Ca2TiNbO6 (P4/mmm)

Ca2TiNbO6 was modelled from Sr2TiRuO6 (P4/mmm; itself made from SrRuO3 by substitution) by replacing Sr by Ba, then replacing Ru by Nb, then replacing Ba by Ca.

VASP relaxed the cell in PBE, with PBE PAW potentials (O, Ca_sv, Ti_sv, Nb_sv), a 520 eV cutoff, Gaussian smearing of 0.1 eV. A copy was also relaxed with the machine-learned potential MACE-MPA-0.

Computing times, on virtual CPUs of a shared server
Method | k-points | One run
PBE (VASP) | 8×8×4 | 3.5 min on 1 CPU
MACE-MPA-0 | n/a | under 1 s on 1 CPU
One run is the wall time to compute the 10-atom cell from scratch, at fixed geometry with those k-points, plus any analysis of its bands, orbitals and charges, which differs between methods.

A machine-learned potential finds that this structure, once disturbed, distorts and gains at least 74 meV per atom. The density of states is a broadened average over interpolated bands, and can be 20% or more from the value at the Fermi level itself.

The crystal is tetragonal (P4/mmm). Its primitive cell in fractional coordinates:
a, b, c = 3.958, 3.958, 7.921 Å; α, β, γ = 90°, 90°, 90°
O 0.5 0 0
O 0 0.5 0
O 0 0 0.7524
O 0.5 0 0.5
O 0 0.5 0.5
O 0 0 0.2476
Ti 0 0 0
Ca 0.5 0.5 0.7752
Ca 0.5 0.5 0.2248
Nb 0 0 0.5

Formation energy (eV/atom): PBE gives −2.955, MACE-MPA-0 gives −3.024
Volume per atom (Å³): PBE gives 12.41, MACE-MPA-0 gives 12.53
Density of states within 0.4 eV of E_F (states/eV per atom): PBE gives 0.20

It has no band gap in PBE, and the states at the Fermi level are mainly Ti d and Nb d.

At 0 K, MACE-MPA-0 finds it unstable, with imaginary vibration at the zone centre (down to 115i cm⁻¹).